Relaxed structures: MoN

One point defect at a time was put into MoN: Mo vacancy (site 2 of 2); B interstitial. The perfect cell has 32 atoms. Its lattice was held, and the atoms relaxed.

A neutral Mo vacancy (site 2 of 2) in MoN (P63mc), 32-atom cell, relaxed in PBE (VASP):
{"group": "P3m1", "cell": {"a": 5.745, "c": 11.344}, "sites": [["Mo", "1b", "1/3", "2/3", 0.0035], ["Mo", "1b", "1/3", "2/3", 0.4816], ["Mo", "1b", "1/3", "2/3", 0.7421], ["Mo", "3d", 0.309, 0.1545, 0.2467], ["Mo", "3d", 0.3101, 0.1551, 0.7475], ["Mo", "3d", 0.3515, 0.1758, 0.4955], ["Mo", "3d", 0.3581, 0.1791, 0.9986], ["N", "1a", 0, 0, 0.1125], ["N", "1a", 0, 0, 0.612], ["N", "1c", "2/3", "1/3", 0.3615], ["N", "1c", "2/3", "1/3", 0.8612], ["N", "3d", 0.001, 0.5005, 0.6224], ["N", "3d", 0.1663, 0.3327, 0.3703], ["N", "3d", 0.1673, 0.3346, 0.874], ["N", "3d", 0.5038, 0.0076, 0.1241]]}

A neutral B interstitial in MoN (P63mc), 32-atom cell, relaxed in PBE (VASP):
{"group": "P3m1", "cell": {"a": 5.745, "c": 11.344}, "sites": [["B", "1b", "1/3", "2/3", 0.1221], ["Mo", "1a", 0, 0, 0.2507], ["Mo", "1a", 0, 0, 0.5], ["Mo", "1a", 0, 0, 0.7443], ["Mo", "1a", 0, 0, 0.9929], ["Mo", "3d", 0.0204, 0.5102, 0.5004], ["Mo", "3d", 0.5069, 0.0139, 0.7454], ["Mo", "3d", 0.5107, 0.0215, 0.9896], ["Mo", "3d", 0.5147, 0.0294, 0.2562], ["N", "1b", "1/3", "2/3", 0.367], ["N", "1b", "1/3", "2/3", 0.8666], ["N", "1c", "2/3", "1/3", 0.121], ["N", "1c", "2/3", "1/3", 0.6147], ["N", "3d", 0.1677, 0.3354, 0.6252], ["N", "3d", 0.1753, 0.3505, 0.1252], ["N", "3d", 0.3285, 0.1642, 0.8699], ["N", "3d", 0.3311, 0.1656, 0.3789]]}
